Relaxed structures: Mg2ScTa

The amount of Nb in Mg2ScTa was varied, by putting it in place of one Ta atom in cells of 32 and 16 atoms. In each cell the atoms and the lattice relaxed.

Nb substituting for Ta in Mg2ScTa (Pmm2), 12.5% Nb, relaxed in PBEsol (VASP):
{"group": "Imm2", "cell": {"a": 10.546, "b": 11.584, "c": 10.544}, "sites": [["Mg", "4c", 0.2496, 0.5, 0.3429], ["Mg", "4c", 0.2499, 0.5, 0.8428], ["Mg", "8e", 0.2499, 0.3749, 0.5835], ["Mg", "8e", 0.25, 0.25, 0.843], ["Mg", "8e", 0.25, 0.125, 0.5835], ["Nb", "2a", 0, 0, 0.9935], ["Sc", "4d", 0, 0.125, 0.746], ["Sc", "4d", 0, 0.125, 0.2463], ["Sc", "4d", 0, 0.375, 0.2461], ["Sc", "4d", 0, 0.375, 0.7458], ["Ta", "2a", 0, 0, 0.4941], ["Ta", "2b", 0, 0.5, 0.4943], ["Ta", "2b", 0, 0.5, 0.994], ["Ta", "4d", 0, 0.2503, 0.4942], ["Ta", "4d", 0, 0.2512, 0.9946]]}

Nb substituting for Ta in Mg2ScTa (Pmm2), 25% Nb, relaxed in PBEsol (VASP):
{"group": "Fmm2", "cell": {"a": 10.555, "b": 11.606, "c": 10.517}, "sites": [["Mg", "8b", 0.25, 0.25, 0.1575], ["Mg", "8d", 0.2494, 0, 0.6577], ["Mg", "16e", 0.2498, 0.125, 0.4167], ["Nb", "4a", 0, 0, 0.0059], ["Sc", "8c", 0, 0.125, 0.2536], ["Sc", "8c", 0, 0.125, 0.7537], ["Ta", "4a", 0, 0, 0.5056], ["Ta", "8c", 0, 0.2489, 0.505]]}
